Relaxed structures from a DFT study of S on O's site in HfO2 (P42/nmc)

They can include metastable forms and reference structures, such as a clean host or a free molecule. Learned potentials proposed many of the starting structures, and made any amorphous part.

A periodic cell (Hf20O39S, charge +1, net moment 1 μB), relaxed in HSE06:
60
Lattice="3.5764 7.1528 -5.2019 3.5764 7.1528 5.2019 7.1528 -3.5764 -5.2019" pbc="T T T"
O 9.823 2.615 -7.943
O 8.196 4.547 -7.653
Hf 6.41 4.512 -6.614
Hf 9.924 4.373 -6.418
O 10.093 6.266 -5.638
O 6.317 2.77 -5.461
O 9.86 2.57 -5.414
O 6.281 6.19 -5.435
O 13.51 9.959 -5.389
O 8.113 7.937 -5.052
O 8.171 4.495 -5.045
O 7.993 0.864 -4.938
O 11.824 8.111 -4.863
O 4.346 4.368 -4.834
Hf 11.622 6.223 -3.999
Hf 8.106 9.682 -3.989
Hf 7.989 2.734 -3.949
Hf 7.9 6.24 -3.914
Hf 11.651 9.857 -3.892
Hf 4.414 2.6 -3.809
Hf 4.424 5.973 -3.727
Hf 8.232 -0.636 -3.563
O 6.276 -0.592 -3.056
O 9.775 6.056 -3.106
O 6.241 2.612 -2.862
O 9.76 2.78 -2.888
O 2.632 2.688 -2.777
O 6.174 6.326 -2.806
O 9.835 9.931 -2.84
O 6.49 10.033 -2.705
O 7.852 4.467 -2.483
O 8.052 8.022 -2.455
O 4.436 0.971 -2.378
O 11.516 7.975 -2.313
O 4.509 8.291 -2.267
O 8.135 0.964 -2.245
O 4.435 4.417 -2.227
O 8.115 11.958 -2.15
Hf 9.705 4.536 -1.619
Hf 2.68 0.792 -1.427
Hf 6.218 0.862 -1.392
Hf 2.538 4.361 -1.258
Hf 6.272 8.014 -1.253
Hf 9.763 8.144 -1.276
Hf 6.22 4.4 -1.18
Hf 6.36 11.618 -1.162
O 9.44 6.293 -0.574
O 6.304 6.233 -0.255
O 6.261 2.583 -0.224
O 6.192 9.783 -0.196
O 2.685 2.588 -0.127
S 0.678 0.941 0.246
O 7.972 4.385 0.168
O 4.481 7.944 0.231
O 8.023 8.119 0.21
O 4.569 4.395 0.376
Hf 8.118 6.211 1.138
Hf 4.459 6.203 1.374
O 6.362 6.299 2.314
O 4.484 8.011 2.743

A periodic cell (Hf20O39S), relaxed in HSE06:
60
Lattice="3.5764 7.1528 -5.2019 3.5764 7.1528 5.2019 7.1528 -3.5764 -5.2019" pbc="T T T"
O 9.623 2.555 -7.928
O 7.997 4.457 -7.627
Hf 6.301 4.407 -6.47
Hf 9.748 4.456 -6.482
O 6.679 6.24 -5.739
O 6.318 2.61 -5.471
O 9.955 2.719 -5.396
O 9.877 6.184 -5.394
O 13.357 9.811 -5.366
O 8.094 4.401 -4.963
O 4.563 4.501 -4.961
O 8.233 8.058 -4.929
O 8.263 0.941 -4.802
O 11.521 8.043 -4.81
Hf 7.951 6.263 -3.977
Hf 8.002 9.862 -3.974
Hf 11.539 9.913 -3.977
Hf 4.498 2.658 -3.932
Hf 8.052 2.749 -3.811
Hf 11.547 6.257 -3.812
Hf 7.949 -0.645 -3.693
Hf 4.252 6.028 -3.656
O 2.702 2.569 -2.97
O 6.192 6.007 -3.012
O 6.252 2.832 -2.902
O 9.809 9.726 -2.862
O 6.235 9.938 -2.869
O 9.86 2.661 -2.789
O 9.717 6.233 -2.815
O 6.216 -0.922 -2.743
O 4.636 0.97 -2.437
O 7.892 7.997 -2.426
O 4.362 4.432 -2.29
O 8.07 4.405 -2.342
O 8.128 11.682 -2.333
O 8.021 0.943 -2.222
O 11.567 7.768 -2.158
O 4.403 7.875 -2.222
Hf 2.79 0.912 -1.548
Hf 6.23 4.497 -1.36
Hf 9.671 8.026 -1.409
Hf 9.806 4.52 -1.297
Hf 6.352 11.684 -1.309
Hf 2.589 4.487 -1.194
Hf 6.181 8.127 -1.245
Hf 6.257 0.858 -1.139
O 3.039 2.698 -0.406
O 6.373 6.292 -0.397
O 6.33 2.729 -0.28
O 6.313 9.927 -0.3
O 9.85 6.345 -0.186
O 8.098 4.521 0.214
O 8.032 8.087 0.176
S 1.157 0.878 0.31
O 4.627 4.533 0.304
O 4.605 8.087 0.298
Hf 8.07 6.299 1.224
Hf 4.454 6.309 1.292
O 6.296 6.458 2.174
O 4.421 8.08 2.822

A periodic cell (Hf20O39S, charge -1, net moment 1 μB), relaxed in HSE06:
60
Lattice="3.5764 7.1528 -5.2019 3.5764 7.1528 5.2019 7.1528 -3.5764 -5.2019" pbc="T T T"
O 9.827 2.575 -8.087
O 8.236 4.553 -7.635
Hf 6.461 4.516 -6.611
Hf 9.914 4.341 -6.443
O 10.074 6.203 -5.722
O 9.682 2.539 -5.535
O 6.274 2.809 -5.454
O 6.189 6.141 -5.272
O 8.174 7.869 -5.065
O 7.932 0.793 -5.015
O 8.131 4.514 -5.039
O 11.586 8.004 -4.934
O 4.167 4.454 -4.706
Hf 8.016 2.691 -3.967
Hf 11.572 6.166 -4.018
Hf 8.116 9.649 -4.014
Hf 11.635 9.808 -4.002
Hf 7.882 6.227 -3.86
Hf 8.359 -0.725 -3.657
Hf 4.41 2.65 -3.746
Hf 4.568 6.098 -3.672
O 6.35 -0.576 -3.109
O 9.75 5.988 -3.144
O 9.826 2.847 -3.042
O 6.249 2.494 -2.934
O 2.587 2.74 -2.799
O 9.814 9.985 -2.837
O 6.562 10.05 -2.664
O 6.255 6.202 -2.58
O 8.085 8.013 -2.454
O 8.198 0.961 -2.363
O 7.824 4.353 -2.449
O 11.443 8.006 -2.4
O 4.405 1.005 -2.323
O 4.544 8.183 -2.267
O 4.456 4.412 -2.156
O 8.111 12.05 -2.008
Hf 9.707 4.452 -1.63
Hf 6.297 0.855 -1.43
Hf 2.482 4.391 -1.385
Hf 6.334 8.053 -1.263
Hf 2.685 0.828 -1.203
Hf 9.774 8.156 -1.23
Hf 6.221 4.523 -1.068
Hf 6.323 11.617 -1.137
O 9.314 6.289 -0.639
O 9.415 2.718 -0.461
O 6.219 2.6 -0.276
O 2.822 2.725 -0.171
O 6.126 9.761 -0.189
O 6.278 6.363 -0.105
O 8.041 8.18 0.23
S 0.514 0.947 0.254
O 7.82 4.47 0.304
O 4.37 7.901 0.259
O 4.675 4.458 0.511
Hf 8.158 6.273 1.199
Hf 4.61 6.24 1.479
O 6.432 6.292 2.473
O 4.544 8.027 2.802

A periodic cell (Hf20O39S, charge -2), relaxed in HSE06:
60
Lattice="3.5764 7.1528 -5.2019 3.5764 7.1528 5.2019 7.1528 -3.5764 -5.2019" pbc="T T T"
O 9.847 2.577 -8.091
O 8.247 4.533 -7.637
Hf 6.468 4.497 -6.631
Hf 9.901 4.332 -6.42
O 10.16 6.216 -5.788
O 9.593 2.522 -5.549
O 6.329 2.814 -5.458
O 6.167 6.07 -5.229
O 8.242 7.815 -5.146
S 7.61 -2.631 -4.967
O 7.928 0.733 -5.024
O 8.155 4.548 -5.039
O 11.624 8.006 -4.924
O 4.128 4.487 -4.669
Hf 8.021 2.692 -3.969
Hf 11.563 6.137 -4.048
Hf 8.099 9.593 -4.039
Hf 11.632 9.814 -3.991
Hf 7.845 6.255 -3.841
Hf 8.399 -0.78 -3.659
Hf 4.372 2.668 -3.746
Hf 4.617 6.159 -3.641
O 6.352 -0.574 -3.152
O 9.743 5.979 -3.174
O 9.838 2.851 -3.054
O 6.236 2.436 -2.983
O 2.558 2.816 -2.838
O 9.79 10.021 -2.85
O 6.599 10.052 -2.619
O 6.278 6.165 -2.485
O 8.182 7.999 -2.492
O 8.221 0.937 -2.388
O 4.355 1.011 -2.352
O 7.799 4.313 -2.446
O 11.431 8.07 -2.412
O 4.536 8.155 -2.258
O 4.473 4.407 -2.14
O 8.1 12.082 -1.962
Hf 9.7 4.456 -1.677
Hf 6.283 0.861 -1.485
Hf 2.48 4.396 -1.421
Hf 6.407 8.084 -1.393
Hf 9.808 8.146 -1.195
Hf 2.686 0.782 -1.055
Hf 6.307 11.625 -1.101
Hf 6.205 4.564 -0.998
O 9.273 6.278 -0.662
O 9.353 2.745 -0.487
O 6.214 2.592 -0.29
O 2.842 2.738 -0.183
O 6.117 9.721 -0.195
O 6.263 6.442 -0.062
O 8.077 8.217 0.19
O 7.778 4.498 0.349
O 4.254 7.863 0.303
O 4.679 4.468 0.541
Hf 8.139 6.321 1.2
Hf 4.642 6.255 1.525
O 6.453 6.265 2.523
O 4.579 8.044 2.819

A periodic cell (Hf20O39S, charge -3, net moment 1 μB), relaxed in HSE06:
60
Lattice="3.5764 7.1528 -5.2019 3.5764 7.1528 5.2019 7.1528 -3.5764 -5.2019" pbc="T T T"
O 9.668 2.369 -8.104
O 9.659 5.983 -7.986
O 8.02 4.103 -7.361
Hf 6.219 4.534 -6.582
Hf 9.802 4.418 -6.405
O 10.168 2.561 -5.577
O 6.681 6.222 -5.649
O 9.964 6.255 -5.508
O 13.325 9.904 -5.465
O 6.331 2.806 -5.394
O 8.366 0.961 -5.003
O 4.449 4.462 -4.963
O 8.336 8.016 -4.865
O 11.554 8.122 -4.887
O 8.347 4.374 -4.786
Hf 11.581 6.32 -3.964
Hf 8.028 6.219 -3.922
Hf 7.944 9.822 -3.945
Hf 11.492 9.951 -3.892
Hf 7.682 -0.534 -3.842
Hf 7.953 2.619 -3.822
Hf 4.672 2.668 -3.845
Hf 4.326 6.044 -3.676
O 2.705 2.687 -3.03
O 6.261 6.028 -2.976
O 6.125 9.844 -2.992
O 9.812 2.602 -2.912
O 9.816 6.126 -2.914
O 9.719 9.775 -2.814
O 6.291 2.878 -2.698
O 4.567 0.965 -2.437
O 7.947 7.981 -2.381
O 7.984 0.916 -2.301
O 4.466 4.454 -2.275
O 4.378 7.725 -2.26
O 11.447 7.872 -2.298
O 7.999 11.644 -2.312
O 8.089 4.437 -2.205
Hf 2.706 0.95 -1.541
Hf 2.558 4.359 -1.4
Hf 9.912 4.54 -1.394
Hf 6.132 8.194 -1.37
Hf 9.695 8.18 -1.277
Hf 6.235 11.75 -1.303
Hf 6.232 0.95 -1.179
Hf 6.285 4.547 -1.219
O 3.296 2.689 -0.508
O 6.319 6.402 -0.365
O 5.984 9.958 -0.431
O 9.738 6.34 -0.319
O 6.391 2.717 -0.237
O 7.834 8.287 0.083
O 4.501 8.081 0.239
S 1.148 0.937 0.3
O 4.844 4.473 0.419
O 7.968 4.596 0.411
Hf 4.458 6.276 1.217
Hf 8.09 6.529 1.16
O 6.346 6.235 2.252
O 4.47 7.894 2.7

A periodic cell (Hf20O39S, charge -4), relaxed in HSE06:
60
Lattice="3.5764 7.1528 -5.2019 3.5764 7.1528 5.2019 7.1528 -3.5764 -5.2019" pbc="T T T"
O 9.697 2.447 -8.098
O 9.67 6.013 -7.942
O 8.005 4.114 -7.365
Hf 6.208 4.578 -6.573
Hf 9.79 4.361 -6.425
O 10.177 2.523 -5.583
O 6.713 6.266 -5.637
O 6.299 2.784 -5.461
O 9.939 6.201 -5.459
O 13.311 9.902 -5.518
O 8.273 0.989 -5.091
O 4.542 4.501 -4.928
O 11.62 8.05 -4.942
O 8.326 4.365 -4.799
O 8.399 8.03 -4.813
Hf 7.668 -0.515 -3.905
Hf 4.679 2.648 -3.908
Hf 8.038 6.208 -3.927
Hf 11.571 6.303 -3.91
Hf 7.908 9.823 -3.899
Hf 11.492 9.885 -3.909
Hf 7.929 2.613 -3.843
Hf 4.37 6.018 -3.614
O 9.78 2.448 -3.002
O 2.724 2.717 -3.043
O 6.069 9.887 -2.991
O 6.301 6.044 -2.931
O 9.705 9.799 -2.862
O 6.277 2.98 -2.776
O 9.813 6.249 -2.84
O 4.511 0.989 -2.412
O 7.922 8.05 -2.374
O 11.438 8.079 -2.445
O 7.932 0.912 -2.329
O 7.986 11.614 -2.28
O 4.459 4.48 -2.199
O 8.158 4.46 -2.212
O 4.394 7.728 -2.222
Hf 2.597 1.052 -1.536
Hf 2.506 4.3 -1.441
Hf 9.961 4.619 -1.308
Hf 6.137 8.179 -1.326
Hf 9.712 8.172 -1.348
Hf 6.171 11.746 -1.334
Hf 6.19 0.855 -1.202
Hf 6.331 4.514 -1.211
O 3.319 2.706 -0.469
O 6.128 9.948 -0.407
O 6.502 2.658 -0.336
O 6.311 6.383 -0.34
O 9.684 6.384 -0.261
O 7.852 8.221 0.101
O 4.532 8.083 0.265
S 1.153 0.904 0.351
O 7.976 4.587 0.432
O 4.944 4.426 0.464
Hf 4.441 6.226 1.201
Hf 8.059 6.502 1.211
O 6.319 6.218 2.277
O 4.398 7.789 2.68

A periodic cell (Hf20O39S, charge +1, net moment 1 μB), relaxed in HSE06:
60
Lattice="3.5764 7.1528 -5.2019 3.5764 7.1528 5.2019 7.1528 -3.5764 -5.2019" pbc="T T T"
O 9.595 2.574 -7.921
O 7.978 4.471 -7.654
Hf 6.286 4.402 -6.482
Hf 9.733 4.457 -6.501
O 6.678 6.215 -5.732
O 6.247 2.604 -5.51
O 10.003 2.733 -5.401
O 9.875 6.175 -5.373
O 13.371 9.829 -5.353
O 8.09 4.38 -5
O 4.54 4.507 -5.006
O 8.175 8.058 -5
O 8.238 1.008 -4.829
O 11.553 8.028 -4.819
Hf 4.503 2.636 -3.989
Hf 7.936 6.241 -3.983
Hf 7.976 9.845 -3.972
Hf 11.521 9.917 -3.987
Hf 8.074 2.779 -3.797
Hf 11.57 6.283 -3.764
Hf 7.934 -0.577 -3.729
Hf 4.208 5.993 -3.671
O 2.728 2.502 -2.986
O 6.249 2.897 -2.958
O 6.159 6.005 -3.04
O 9.795 9.7 -2.891
O 6.216 9.96 -2.892
O 9.895 2.758 -2.78
O 9.724 6.205 -2.805
O 6.246 -0.944 -2.725
O 4.723 0.963 -2.484
O 7.873 7.979 -2.457
O 8.036 4.457 -2.37
O 8.126 11.687 -2.384
O 8.031 0.992 -2.251
O 4.32 4.418 -2.326
O 11.567 7.779 -2.167
O 4.412 7.851 -2.248
Hf 2.948 0.927 -1.484
Hf 6.178 4.478 -1.397
Hf 9.66 8.015 -1.423
Hf 9.708 4.521 -1.282
Hf 6.373 11.688 -1.319
Hf 2.578 4.519 -1.19
Hf 6.177 8.102 -1.23
Hf 6.306 0.825 -1.125
O 2.99 2.731 -0.392
O 6.284 6.265 -0.383
O 6.35 2.71 -0.31
O 6.343 9.923 -0.334
O 9.899 6.342 -0.152
O 8.012 8.034 0.141
O 8.094 4.534 0.197
O 4.615 4.492 0.266
S 1.238 0.877 0.368
O 4.631 8.098 0.413
Hf 4.506 6.244 1.26
Hf 8.08 6.294 1.258
O 6.305 6.511 2.191
O 4.484 8.152 3.216

A periodic cell (Hf20O39S, charge -3, net moment 1 μB), relaxed in HSE06:
60
Lattice="3.5764 7.1528 -5.2019 3.5764 7.1528 5.2019 7.1528 -3.5764 -5.2019" pbc="T T T"
O 9.864 2.545 -8.081
O 8.259 4.507 -7.632
Hf 6.488 4.499 -6.632
Hf 9.926 4.296 -6.434
O 10.152 6.186 -5.806
O 9.603 2.491 -5.541
O 6.293 2.824 -5.44
O 6.192 6.102 -5.298
O 8.167 4.513 -5.052
O 8.245 7.8 -5.147
O 7.915 0.728 -5.033
O 11.546 8.021 -4.931
O 4.012 4.484 -4.696
Hf 11.552 6.139 -4.067
Hf 8.115 9.574 -4.051
Hf 8.025 2.703 -3.964
Hf 11.652 9.829 -3.985
Hf 7.792 6.201 -3.829
Hf 8.401 -0.802 -3.665
Hf 4.46 2.746 -3.729
Hf 4.693 6.092 -3.647
O 6.35 -0.58 -3.158
O 9.728 5.96 -3.183
O 6.283 2.372 -2.966
O 9.836 2.838 -3.033
O 2.571 2.826 -2.877
O 9.798 10.029 -2.847
O 6.619 10.057 -2.642
O 8.206 8.008 -2.508
O 8.221 0.899 -2.394
O 4.365 1.011 -2.37
O 7.798 4.301 -2.425
O 6.31 6.222 -2.376
O 11.42 8.066 -2.417
O 4.551 8.184 -2.256
O 4.488 4.361 -2.121
O 8.109 12.084 -1.958
Hf 9.707 4.472 -1.675
Hf 6.298 0.848 -1.457
Hf 2.472 4.384 -1.445
Hf 6.433 8.117 -1.409
Hf 9.802 8.155 -1.19
Hf 2.702 0.794 -1.07
Hf 6.298 11.639 -1.13
Hf 6.207 4.605 -0.956
O 9.263 6.291 -0.656
O 9.298 2.754 -0.503
O 6.194 2.613 -0.299
O 6.019 9.738 -0.253
O 2.85 2.741 -0.19
O 6.251 6.487 -0.007
S 0.467 0.9 0.246
O 8.063 8.263 0.18
O 4.209 7.847 0.321
O 7.767 4.527 0.38
O 4.69 4.477 0.555
Hf 8.13 6.378 1.212
Hf 4.649 6.26 1.539
O 6.466 6.258 2.53
O 4.588 8.05 2.811

A periodic cell (Hf20O39S, charge -4), relaxed in HSE06:
60
Lattice="3.5764 7.1528 -5.2019 3.5764 7.1528 5.2019 7.1528 -3.5764 -5.2019" pbc="T T T"
O 9.884 2.519 -8.088
O 8.234 4.373 -7.585
Hf 6.48 4.492 -6.591
Hf 9.943 4.268 -6.444
O 10.143 6.159 -5.814
O 9.627 2.47 -5.527
O 6.297 2.79 -5.438
O 6.202 6.148 -5.336
O 8.245 7.783 -5.151
O 8.205 4.515 -5.065
O 7.909 0.715 -5.044
O 11.467 8.043 -4.927
O 3.941 4.486 -4.737
Hf 11.562 6.156 -4.084
Hf 8.114 9.554 -4.06
Hf 7.994 2.764 -3.956
Hf 11.649 9.865 -3.962
Hf 7.761 6.146 -3.816
Hf 8.396 -0.82 -3.677
Hf 4.582 2.85 -3.718
Hf 4.733 6.001 -3.663
O 6.327 -0.626 -3.154
O 9.736 5.955 -3.176
O 9.834 2.813 -2.999
O 6.342 2.314 -2.921
O 2.596 2.855 -2.931
O 9.767 10.002 -2.825
O 6.637 10.081 -2.674
O 8.202 7.988 -2.524
O 8.207 0.838 -2.387
O 4.381 1.014 -2.397
O 7.84 4.305 -2.366
O 11.416 8.062 -2.43
O 6.303 6.234 -2.346
O 4.552 8.195 -2.256
O 4.477 4.363 -2.082
O 8.118 12.097 -1.952
Hf 9.746 4.489 -1.667
Hf 2.458 4.379 -1.455
Hf 6.313 0.828 -1.42
Hf 6.434 8.148 -1.433
Hf 9.799 8.151 -1.217
Hf 6.28 11.677 -1.174
Hf 2.729 0.81 -1.101
Hf 6.219 4.625 -0.936
O 9.256 6.298 -0.645
O 9.252 2.775 -0.494
O 6.177 2.631 -0.302
O 5.92 9.769 -0.341
O 2.861 2.741 -0.218
O 6.235 6.525 0
O 8.042 8.32 0.154
S 0.494 0.858 0.26
O 4.184 7.843 0.342
O 7.737 4.571 0.439
O 4.708 4.48 0.575
Hf 8.113 6.482 1.198
Hf 4.654 6.257 1.541
O 6.492 6.232 2.529
O 4.618 8.053 2.803

A periodic cell (Hf20O39S, charge +4), relaxed in DD-RSH-CAM:
60
Lattice="3.5764 7.1528 -5.2019 3.5764 7.1528 5.2019 7.1528 -3.5764 -5.2019" pbc="T T T"
O 9.502 2.671 -7.751
O 7.957 4.62 -7.644
Hf 6.225 4.284 -6.561
Hf 9.803 4.505 -6.426
O 6.417 6.284 -5.721
O 6.064 2.568 -5.576
O 6.476 -1.005 -5.277
O 9.867 2.717 -5.271
O 9.807 6.324 -5.344
O 8.091 8.121 -5.166
O 13.398 9.962 -5.16
S 5.317 7.236 -5.133
O 7.995 4.444 -5.046
O 4.475 4.521 -4.966
O 11.663 8.139 -4.997
O 7.985 1.034 -4.925
Hf 4.512 2.589 -4.119
Hf 11.614 6.383 -3.996
Hf 8.021 9.777 -3.962
Hf 11.518 9.99 -3.967
Hf 8.105 6.224 -3.888
Hf 8.084 -0.663 -3.792
Hf 8.14 2.804 -3.804
Hf 4.112 5.983 -3.471
O 6.164 6.189 -3.104
O 6.272 2.878 -2.988
O 6.286 9.657 -2.922
O 9.796 9.852 -2.882
O 9.934 5.998 -2.771
O 6.345 -0.88 -2.688
O 9.888 2.876 -2.67
O 4.774 1.001 -2.594
O 8.101 7.859 -2.49
O 8.175 0.929 -2.389
O 7.964 4.569 -2.424
O 4.359 7.896 -2.431
O 8.066 11.738 -2.394
O 4.245 4.358 -2.3
O 11.563 7.844 -2.343
Hf 3.067 1.151 -1.6
Hf 6.141 4.432 -1.408
Hf 6.255 8.039 -1.406
Hf 6.381 0.889 -1.266
Hf 9.604 4.491 -1.264
Hf 9.82 7.887 -1.305
Hf 6.387 11.793 -1.193
Hf 2.485 4.551 -1.129
O 5.903 6.238 -0.501
O 6.309 9.877 -0.386
O 2.506 2.712 -0.294
O 6.343 2.718 -0.308
O 7.967 4.608 0.14
O 7.98 7.884 0.065
O 4.409 4.376 0.237
O 4.391 8.12 0.313
Hf 4.527 6.2 1.154
Hf 8.158 6.292 1.388
O 6.283 6.678 2.131
O 6.229 9.606 2.16
O 4.585 7.688 3.942

A periodic cell (Hf20O39S, charge +3, net moment 1 μB), relaxed in DD-RSH-CAM:
60
Lattice="3.5764 7.1528 -5.2019 3.5764 7.1528 5.2019 7.1528 -3.5764 -5.2019" pbc="T T T"
O 9.567 2.548 -7.853
O 8.013 4.524 -7.687
Hf 6.275 4.434 -6.533
Hf 9.8 4.456 -6.467
O 6.666 6.231 -5.699
O 5.994 2.631 -5.635
O 9.957 2.671 -5.354
O 9.86 6.254 -5.404
O 13.412 9.95 -5.267
O 8.08 4.364 -5.062
O 8.164 8.131 -5.095
O 8.053 1.11 -4.958
O 4.482 4.542 -5.036
O 11.669 8.094 -4.939
Hf 4.485 2.609 -4.057
Hf 7.97 6.222 -4.007
Hf 11.537 9.98 -4.013
Hf 11.618 6.344 -3.921
Hf 7.942 9.785 -3.862
Hf 8.007 -0.49 -3.804
Hf 8.191 2.817 -3.781
Hf 4.21 5.971 -3.599
O 6.269 2.863 -3.056
O 6.159 5.963 -3.072
O 9.81 9.699 -2.953
O 2.641 2.326 -2.943
O 9.84 6.052 -2.837
O 6.186 9.817 -2.807
O 6.366 -0.93 -2.738
O 9.995 2.914 -2.723
O 4.783 0.933 -2.544
O 7.927 7.893 -2.487
O 4.244 4.303 -2.389
O 7.978 4.49 -2.441
O 8.087 11.651 -2.448
O 8.141 1.058 -2.346
O 11.563 7.749 -2.273
O 4.409 7.757 -2.305
Hf 3.099 0.877 -1.491
Hf 6.133 4.425 -1.472
Hf 9.716 8.014 -1.416
Hf 9.581 4.569 -1.303
Hf 6.391 0.879 -1.203
Hf 2.518 4.499 -1.206
Hf 6.176 8.079 -1.248
Hf 6.397 11.748 -1.233
O 6.461 2.722 -0.385
O 6.001 6.193 -0.447
O 6.291 9.916 -0.284
O 2.599 2.61 -0.2
O 9.899 6.336 -0.148
O 8.026 4.61 0.136
O 7.91 7.946 0.122
O 4.435 4.304 0.175
S 1.2 0.885 0.335
O 4.506 8.08 0.356
Hf 4.546 6.136 1.119
Hf 8.172 6.29 1.332
O 6.279 6.521 2.197
O 4.548 7.998 3.976

A periodic cell (Hf20O39S, charge +2), relaxed in DD-RSH-CAM:
60
Lattice="3.5764 7.1528 -5.2019 3.5764 7.1528 5.2019 7.1528 -3.5764 -5.2019" pbc="T T T"
O 9.704 2.587 -7.973
O 8.079 4.577 -7.643
Hf 6.339 4.44 -6.538
Hf 9.852 4.451 -6.472
O 6.481 6.196 -5.557
O 9.915 2.638 -5.457
O 6.26 2.679 -5.499
O 9.889 6.258 -5.525
O 13.321 9.807 -5.417
O 8.07 0.958 -4.957
O 4.452 4.409 -4.964
O 8.136 4.427 -5.026
O 8.116 8.034 -5.031
O 11.536 8.085 -4.949
Hf 11.581 6.334 -3.981
Hf 8.078 9.799 -3.979
Hf 11.586 9.876 -3.977
Hf 4.439 2.595 -3.887
Hf 8.079 2.773 -3.882
Hf 7.974 6.216 -3.947
Hf 8.178 -0.565 -3.697
Hf 4.318 5.924 -3.696
O 6.348 -0.753 -2.897
O 2.596 2.433 -2.876
O 6.258 2.687 -2.91
O 9.923 2.924 -2.866
O 9.84 5.984 -2.94
O 6.16 6.106 -2.912
O 9.833 9.832 -2.873
O 6.377 9.932 -2.779
O 4.626 0.92 -2.456
O 7.898 4.447 -2.451
O 8.007 7.936 -2.441
O 8.133 11.776 -2.355
O 8.181 1.039 -2.326
O 4.33 4.322 -2.328
O 11.536 7.888 -2.347
O 4.469 8.041 -2.345
Hf 2.987 0.872 -1.341
Hf 6.359 0.905 -1.311
Hf 2.526 4.442 -1.264
Hf 6.156 4.461 -1.323
Hf 9.535 4.497 -1.336
Hf 6.237 8.069 -1.271
Hf 9.75 8.072 -1.339
Hf 6.415 11.657 -1.267
O 6.261 2.685 -0.281
O 6.208 6.259 -0.33
O 9.632 6.322 -0.339
O 6.181 9.883 -0.262
O 2.788 2.714 -0.226
O 4.56 4.437 0.249
O 7.984 4.486 0.171
O 7.959 8.089 0.173
O 4.472 8.049 0.341
S 0.91 0.899 0.366
Hf 4.513 6.187 1.219
Hf 8.114 6.301 1.255
O 6.254 6.538 2.257
O 4.473 8.049 3.929

A periodic cell (Hf20O39S, charge +1, net moment 1 μB), relaxed in DD-RSH-CAM:
60
Lattice="3.5764 7.1528 -5.2019 3.5764 7.1528 5.2019 7.1528 -3.5764 -5.2019" pbc="T T T"
O 9.826 2.615 -7.948
O 8.194 4.538 -7.646
Hf 6.407 4.517 -6.609
Hf 9.925 4.381 -6.416
O 10.092 6.273 -5.638
O 6.321 2.769 -5.465
O 9.859 2.576 -5.421
O 6.295 6.192 -5.435
O 13.502 9.953 -5.403
O 8.172 4.496 -5.04
O 8.11 7.94 -5.041
O 7.999 0.869 -4.937
O 11.837 8.116 -4.862
O 4.336 4.355 -4.835
Hf 7.998 2.736 -3.953
Hf 11.625 6.224 -4.003
Hf 8.107 9.692 -3.989
Hf 7.907 6.238 -3.913
Hf 11.643 9.857 -3.877
Hf 4.414 2.592 -3.804
Hf 4.428 5.95 -3.713
Hf 8.224 -0.645 -3.582
O 6.27 -0.597 -3.057
O 9.781 6.062 -3.104
O 6.247 2.605 -2.869
O 9.765 2.787 -2.892
O 2.629 2.692 -2.784
O 6.178 6.319 -2.807
O 9.834 9.932 -2.841
O 6.479 10.028 -2.718
O 7.857 4.464 -2.477
O 8.048 8.028 -2.452
O 4.434 0.976 -2.367
O 8.134 0.945 -2.254
O 11.519 7.981 -2.308
O 4.513 8.29 -2.263
O 4.443 4.409 -2.221
O 8.11 11.95 -2.15
Hf 9.707 4.548 -1.631
Hf 2.678 0.808 -1.411
Hf 6.219 0.865 -1.396
Hf 2.547 4.368 -1.257
Hf 6.273 8.01 -1.256
Hf 9.76 8.143 -1.282
Hf 6.229 4.401 -1.176
Hf 6.355 11.6 -1.177
O 9.432 6.297 -0.574
O 6.307 6.234 -0.254
O 6.258 2.583 -0.23
O 6.189 9.779 -0.204
O 2.702 2.608 -0.137
S 0.633 0.903 0.247
O 7.966 4.387 0.18
O 4.48 7.947 0.233
O 8.021 8.116 0.214
O 4.58 4.407 0.382
Hf 8.108 6.216 1.143
Hf 4.466 6.213 1.377
O 6.357 6.304 2.322
O 4.486 8.019 2.744

A periodic cell (Hf20O39S), relaxed in DD-RSH-CAM:
60
Lattice="3.5764 7.1528 -5.2019 3.5764 7.1528 5.2019 7.1528 -3.5764 -5.2019" pbc="T T T"
O 9.628 2.552 -7.933
O 7.998 4.452 -7.621
Hf 6.302 4.409 -6.469
Hf 9.751 4.457 -6.481
O 6.681 6.241 -5.742
O 6.314 2.613 -5.477
O 9.955 2.72 -5.399
O 9.877 6.185 -5.398
O 13.354 9.807 -5.372
O 8.095 4.403 -4.96
O 4.559 4.496 -4.955
O 8.236 8.059 -4.928
O 8.263 0.946 -4.798
O 11.517 8.041 -4.806
Hf 7.952 6.265 -3.979
Hf 8.002 9.861 -3.976
Hf 11.541 9.91 -3.977
Hf 4.498 2.654 -3.933
Hf 8.051 2.753 -3.812
Hf 11.548 6.255 -3.81
Hf 7.95 -0.637 -3.69
Hf 4.258 6.023 -3.654
O 2.703 2.565 -2.973
O 6.195 6.003 -3.012
O 6.251 2.832 -2.906
O 9.808 9.727 -2.868
O 6.236 9.943 -2.872
O 9.857 2.66 -2.793
O 9.716 6.233 -2.818
O 6.217 -0.92 -2.748
O 4.633 0.97 -2.433
O 7.892 7.998 -2.421
O 4.363 4.436 -2.287
O 8.068 4.403 -2.34
O 8.128 11.685 -2.326
O 8.019 0.942 -2.22
O 11.568 7.768 -2.156
O 4.405 7.875 -2.212
Hf 2.789 0.912 -1.551
Hf 6.231 4.495 -1.359
Hf 9.672 8.027 -1.41
Hf 9.803 4.519 -1.301
Hf 6.351 11.683 -1.31
Hf 2.59 4.488 -1.194
Hf 6.183 8.124 -1.241
Hf 6.256 0.859 -1.137
O 3.042 2.702 -0.411
O 6.372 6.289 -0.399
O 6.332 2.729 -0.282
O 6.314 9.926 -0.305
O 9.842 6.346 -0.193
O 8.099 4.518 0.217
O 8.033 8.085 0.181
S 1.154 0.88 0.315
O 4.626 4.533 0.309
O 4.606 8.087 0.302
Hf 8.07 6.296 1.223
Hf 4.453 6.309 1.293
O 6.298 6.461 2.17
O 4.418 8.08 2.821
